Relaxed structures: Au2PdSn3

The amount of Zn in Au2PdSn3 was varied, by putting it in place of one Pd atom in cells of 36 and 24 atoms. In each cell the atoms and the lattice relaxed.

Zn substituting for Pd in Au2PdSn3 (P-3m1), 16.7% Zn, relaxed in PBEsol:
{"group": "P31m", "cell": {"a": 7.349, "c": 16.593}, "sites": [["Au", "1a", 0, 0, 0.3294], ["Au", "1a", 0, 0, 0.501], ["Au", "1a", 0, 0, 0.6779], ["Au", "1a", 0, 0, 0.9947], ["Au", "2b", "1/3", "2/3", 0.001], ["Au", "2b", "1/3", "2/3", 0.3298], ["Au", "2b", "1/3", "2/3", 0.5], ["Au", "2b", "1/3", "2/3", 0.6685], ["Pd", "1a", 0, 0, 0.1634], ["Pd", "2b", "1/3", "2/3", 0.165], ["Pd", "2b", "1/3", "2/3", 0.8345], ["Sn", "3c", 0, 0.3313, 0.0875], ["Sn", "3c", 0, 0.3326, 0.4144], ["Sn", "3c", 0, 0.3413, 0.7575], ["Sn", "3c", 0, 0.6581, 0.9137], ["Sn", "3c", 0, 0.6672, 0.2407], ["Sn", "3c", 0, 0.6712, 0.586], ["Zn", "1a", 0, 0, 0.8367]]}

Zn substituting for Pd in Au2PdSn3 (P-3m1), 25% Zn, relaxed in PBEsol:
24
Lattice="4.2561 0 0 -2.1281 3.6859 0 0 0 33.0434" pbc="T T T"
Au 0 0 0.014
Sn 0 2.457 1.471
Pd 0 0 2.745
Sn 2.128 1.229 3.994
Au 0 0 5.48
Sn 0 2.457 6.872
Au 0 0 8.309
Sn 2.128 1.229 9.706
Au 0 0 11.142
Sn 0 2.457 12.47
Zn 0 0 13.797
Sn 2.128 1.229 15.129
Au 0 0 16.451
Sn 0 2.457 17.941
Pd 0 0 19.194
Sn 2.128 1.229 20.471
Au 0 0 21.932
Sn 0 2.457 23.352
Au 0 0 24.761
Sn 2.128 1.229 26.178
Au 0 0 27.591
Sn 0 2.457 29.068
Pd 0 0 30.327
Sn 2.128 1.229 31.603
